Relaxed structures: Hg4Se3Te

Biaxial strain was applied to Hg4Se3Te in the (11-20) plane. Positive strain is tensile. Indices refer to the conventional cell of the ordered crystal (R3m). On the cubic axes of the simpler crystal in which Se and Te aren't told apart, (11-20) is of the type {110}. The atoms and the rest of the lattice relaxed, so that the only stress is the imposed one.

Hg4Se3Te (R3m), relaxed in SG4 (VASP):
{"group": "R3m", "cell": {"a": 4.41, "c": 43.253}, "sites": [["Hg", "3a", 0, 0, 0.0001], ["Hg", "3a", 0, 0, 0.253], ["Hg", "3a", 0, 0, 0.5053], ["Hg", "3a", 0, 0, 0.7573], ["Se", "3a", 0, 0, 0.1914], ["Se", "3a", 0, 0, 0.4436], ["Se", "3a", 0, 0, 0.9391], ["Te", "3a", 0, 0, 0.6922]]}

Hg4Se3Te (R3m), relaxed in LDA (CP2K):
{"group": "R3m", "cell": {"a": 4.37, "c": 42.867}, "sites": [["Hg", "3a", 0, 0, 0.2529], ["Hg", "3a", 0, 0, 0.5055], ["Hg", "3a", 0, 0, 0.7576], ["Hg", "3a", 0, 0, 0.9997], ["Se", "3a", 0, 0, 0.1913], ["Se", "3a", 0, 0, 0.4438], ["Se", "3a", 0, 0, 0.9388], ["Te", "3a", 0, 0, 0.6923]]}

Hg4Se3Te (R3m), -2.4% biaxial strain in the (11-20) plane, relaxed in r2SCAN (our DFT code):
{"group": "Cm", "cell": {"a": 7.511, "b": 4.555, "c": 14.379, "beta": 100.03}, "sites": [["Hg", "2a", 0.2367, 0, 0.726], ["Hg", "2a", 0.2435, 0.5, 0.2397], ["Hg", "2a", 0.4897, 0, 0.4819], ["Hg", "2a", 0.4955, 0.5, 0.9987], ["Se", "2a", 0.0595, 0.5, 0.6701], ["Se", "2a", 0.0668, 0, 0.1852], ["Se", "2a", 0.3131, 0.5, 0.4277], ["Te", "2a", 0.3132, 0, 0.9246]]}

Hg4Se3Te (R3m), -2.4% biaxial strain in the (11-20) plane, relaxed in PBEsol (our DFT code):
{"group": "Cm", "cell": {"a": 7.444, "b": 4.514, "c": 14.266, "beta": 100.02}, "sites": [["Hg", "2a", 0.2372, 0, 0.726], ["Hg", "2a", 0.2432, 0.5, 0.2397], ["Hg", "2a", 0.49, 0, 0.4821], ["Hg", "2a", 0.4956, 0.5, 0.9989], ["Se", "2a", 0.0597, 0.5, 0.6703], ["Se", "2a", 0.0662, 0, 0.185], ["Se", "2a", 0.313, 0.5, 0.4276], ["Te", "2a", 0.313, 0, 0.9244]]}

Hg4Se3Te (R3m), -2.4% biaxial strain in the (11-20) plane, relaxed in HSE06 (our DFT code):
{"group": "Cm", "cell": {"a": 7.501, "b": 4.539, "c": 14.373, "beta": 100.02}, "sites": [["Hg", "2a", 0.2382, 0, 0.7268], ["Hg", "2a", 0.2448, 0.5, 0.2398], ["Hg", "2a", 0.491, 0, 0.4826], ["Hg", "2a", 0.4937, 0.5, 0.9982], ["Se", "2a", 0.0597, 0.5, 0.6702], ["Se", "2a", 0.0666, 0, 0.1844], ["Se", "2a", 0.3129, 0.5, 0.4274], ["Te", "2a", 0.311, 0, 0.9246]]}

Hg4Se3Te (R3m), -1.2% biaxial strain in the (11-20) plane, relaxed in r2SCAN (our DFT code):
{"group": "Cm", "cell": {"a": 7.603, "b": 4.499, "c": 14.555, "beta": 100.03}, "sites": [["Hg", "2a", 0.2402, 0, 0.727], ["Hg", "2a", 0.2454, 0.5, 0.2404], ["Hg", "2a", 0.4923, 0, 0.4829], ["Hg", "2a", 0.4973, 0.5, 0.9993], ["Se", "2a", 0.0581, 0.5, 0.6694], ["Se", "2a", 0.0638, 0, 0.1841], ["Se", "2a", 0.3108, 0.5, 0.4268], ["Te", "2a", 0.3101, 0, 0.924]]}

Hg4Se3Te (R3m), -1.2% biaxial strain in the (11-20) plane, relaxed in PBEsol (our DFT code):
{"group": "Cm", "cell": {"a": 7.535, "b": 4.459, "c": 14.441, "beta": 100.02}, "sites": [["Hg", "2a", 0.2403, 0, 0.727], ["Hg", "2a", 0.2452, 0.5, 0.2404], ["Hg", "2a", 0.4924, 0, 0.483], ["Hg", "2a", 0.4974, 0.5, 0.9994], ["Se", "2a", 0.0582, 0.5, 0.6696], ["Se", "2a", 0.0636, 0, 0.184], ["Se", "2a", 0.3108, 0.5, 0.4268], ["Te", "2a", 0.3101, 0, 0.9238]]}

Hg4Se3Te (R3m), -1.2% biaxial strain in the (11-20) plane, relaxed in HSE06 (our DFT code):
{"group": "Cm", "cell": {"a": 7.593, "b": 4.488, "c": 14.55, "beta": 100.02}, "sites": [["Hg", "2a", 0.241, 0, 0.7276], ["Hg", "2a", 0.246, 0.5, 0.2405], ["Hg", "2a", 0.4931, 0, 0.4834], ["Hg", "2a", 0.4963, 0.5, 0.9988], ["Se", "2a", 0.0582, 0.5, 0.6696], ["Se", "2a", 0.0636, 0, 0.1835], ["Se", "2a", 0.3108, 0.5, 0.4266], ["Te", "2a", 0.3091, 0, 0.9241]]}

Hg4Se3Te (R3m), +1.2% biaxial strain in the (11-20) plane, relaxed in r2SCAN (our DFT code):
{"group": "Cm", "cell": {"a": 7.788, "b": 4.388, "c": 14.909, "beta": 100.03}, "sites": [["Hg", "2a", 0.0027, 0, 0.0005], ["Hg", "2a", 0.2446, 0, 0.7286], ["Hg", "2a", 0.2487, 0.5, 0.2419], ["Hg", "2a", 0.4966, 0, 0.4845], ["Se", "2a", 0.0544, 0.5, 0.6682], ["Se", "2a", 0.0585, 0, 0.1822], ["Se", "2a", 0.3066, 0.5, 0.4252], ["Te", "2a", 0.3058, 0, 0.9229]]}

Hg4Se3Te (R3m), +1.2% biaxial strain in the (11-20) plane, relaxed in PBEsol (our DFT code):
{"group": "Cm", "cell": {"a": 7.718, "b": 4.349, "c": 14.792, "beta": 100.02}, "sites": [["Hg", "2a", 0.0025, 0, 0.0005], ["Hg", "2a", 0.2446, 0, 0.7287], ["Hg", "2a", 0.2488, 0.5, 0.2418], ["Hg", "2a", 0.4966, 0, 0.4847], ["Se", "2a", 0.0546, 0.5, 0.6683], ["Se", "2a", 0.0586, 0, 0.1821], ["Se", "2a", 0.3067, 0.5, 0.4252], ["Te", "2a", 0.3056, 0, 0.9228]]}

Hg4Se3Te (R3m), +1.2% biaxial strain in the (11-20) plane, relaxed in HSE06 (our DFT code):
{"group": "Cm", "cell": {"a": 7.778, "b": 4.392, "c": 14.903, "beta": 100.02}, "sites": [["Hg", "2a", 0.002, 0, 0.9995], ["Hg", "2a", 0.2446, 0, 0.7293], ["Hg", "2a", 0.2481, 0.5, 0.2417], ["Hg", "2a", 0.4963, 0, 0.4849], ["Se", "2a", 0.0549, 0.5, 0.6685], ["Se", "2a", 0.0588, 0, 0.1817], ["Se", "2a", 0.3069, 0.5, 0.4251], ["Te", "2a", 0.3064, 0, 0.9233]]}

Hg4Se3Te (R3m), +2.4% biaxial strain in the (11-20) plane, relaxed in r2SCAN (our DFT code):
{"group": "Cm", "cell": {"a": 7.88, "b": 4.338, "c": 15.086, "beta": 100.03}, "sites": [["Hg", "2a", 0.0049, 0, 0.001], ["Hg", "2a", 0.2464, 0, 0.7292], ["Hg", "2a", 0.25, 0.5, 0.2425], ["Hg", "2a", 0.4984, 0, 0.4852], ["Se", "2a", 0.0529, 0.5, 0.6676], ["Se", "2a", 0.0565, 0, 0.1814], ["Se", "2a", 0.3049, 0.5, 0.4246], ["Te", "2a", 0.304, 0, 0.9225]]}

Hg4Se3Te (R3m), +2.4% biaxial strain in the (11-20) plane, relaxed in PBEsol (our DFT code):
{"group": "Cm", "cell": {"a": 7.81, "b": 4.299, "c": 14.968, "beta": 100.02}, "sites": [["Hg", "2a", 0.0046, 0, 0.001], ["Hg", "2a", 0.2464, 0, 0.7292], ["Hg", "2a", 0.2502, 0.5, 0.2424], ["Hg", "2a", 0.4984, 0, 0.4853], ["Se", "2a", 0.053, 0.5, 0.6678], ["Se", "2a", 0.0566, 0, 0.1813], ["Se", "2a", 0.305, 0.5, 0.4246], ["Te", "2a", 0.3038, 0, 0.9224]]}

Hg4Se3Te (R3m), +2.4% biaxial strain in the (11-20) plane, relaxed in SG4 (VASP):
{"group": "Cm", "cell": {"a": 7.822, "b": 4.306, "c": 14.991, "beta": 100.02}, "sites": [["Hg", "2a", 0.0048, 0, 0.0008], ["Hg", "2a", 0.2465, 0, 0.7295], ["Hg", "2a", 0.25, 0.5, 0.2423], ["Hg", "2a", 0.4983, 0, 0.4854], ["Se", "2a", 0.053, 0.5, 0.6679], ["Se", "2a", 0.0565, 0, 0.1811], ["Se", "2a", 0.3048, 0.5, 0.4245], ["Te", "2a", 0.3041, 0, 0.9224]]}

Hg4Se3Te (R3m), +2.4% biaxial strain in the (11-20) plane, relaxed in HSE06 (our DFT code):
{"group": "Cm", "cell": {"a": 7.87, "b": 4.352, "c": 15.08, "beta": 100.02}, "sites": [["Hg", "2a", 0.0032, 0, 0.9995], ["Hg", "2a", 0.2462, 0, 0.7303], ["Hg", "2a", 0.249, 0.5, 0.242], ["Hg", "2a", 0.4975, 0, 0.4857], ["Se", "2a", 0.054, 0.5, 0.668], ["Se", "2a", 0.0574, 0, 0.1809], ["Se", "2a", 0.3058, 0.5, 0.4245], ["Te", "2a", 0.3049, 0, 0.923]]}

Hg4Se3Te (R3m), +2.4% biaxial strain in the (11-20) plane, relaxed in LDA (CP2K):
{"group": "Cm", "cell": {"a": 7.751, "b": 4.263, "c": 14.859, "beta": 100.01}, "sites": [["Hg", "2a", 0.0048, 0, 0.0019], ["Hg", "2a", 0.2466, 0, 0.7285], ["Hg", "2a", 0.2503, 0.5, 0.2426], ["Hg", "2a", 0.4985, 0, 0.485], ["Se", "2a", 0.053, 0.5, 0.6674], ["Se", "2a", 0.0566, 0, 0.1819], ["Se", "2a", 0.3049, 0.5, 0.4246], ["Te", "2a", 0.3034, 0, 0.9221]]}

Hg4Se3Te (R3m), +2.4% biaxial strain in the (11-20) plane, other dimensions held, relaxed in r2SCAN (our DFT code):
{"group": "Cm", "cell": {"a": 7.88, "b": 4.443, "c": 15.086, "beta": 100.03}, "sites": [["Hg", "2a", 0.0027, 0, 0.0001], ["Hg", "2a", 0.244, 0, 0.7287], ["Hg", "2a", 0.2482, 0.5, 0.2419], ["Hg", "2a", 0.4962, 0, 0.4846], ["Se", "2a", 0.0547, 0.5, 0.6682], ["Se", "2a", 0.0588, 0, 0.1819], ["Se", "2a", 0.3069, 0.5, 0.4251], ["Te", "2a", 0.3064, 0, 0.9235]]}

Hg4Se3Te (R3m), +2.4% biaxial strain in the (11-20) plane, other dimensions held, relaxed in PBEsol (our DFT code):
{"group": "Cm", "cell": {"a": 7.81, "b": 4.403, "c": 14.968, "beta": 100.02}, "sites": [["Hg", "2a", 0.0025, 0, 0.0001], ["Hg", "2a", 0.2442, 0, 0.7288], ["Hg", "2a", 0.2484, 0.5, 0.2418], ["Hg", "2a", 0.4962, 0, 0.4848], ["Se", "2a", 0.0548, 0.5, 0.6684], ["Se", "2a", 0.0588, 0, 0.1817], ["Se", "2a", 0.3069, 0.5, 0.4251], ["Te", "2a", 0.3063, 0, 0.9234]]}

Hg4Se3Te (R3m), +2.4% biaxial strain in the (11-20) plane, other dimensions held, relaxed in HSE06 (our DFT code):
{"group": "Cm", "cell": {"a": 7.87, "b": 4.437, "c": 15.08, "beta": 100.02}, "sites": [["Hg", "2a", 0.002, 0, 0.9991], ["Hg", "2a", 0.2442, 0, 0.7296], ["Hg", "2a", 0.2478, 0.5, 0.2417], ["Hg", "2a", 0.496, 0, 0.4851], ["Se", "2a", 0.0551, 0.5, 0.6685], ["Se", "2a", 0.059, 0, 0.1813], ["Se", "2a", 0.3071, 0.5, 0.425], ["Te", "2a", 0.3068, 0, 0.9237]]}
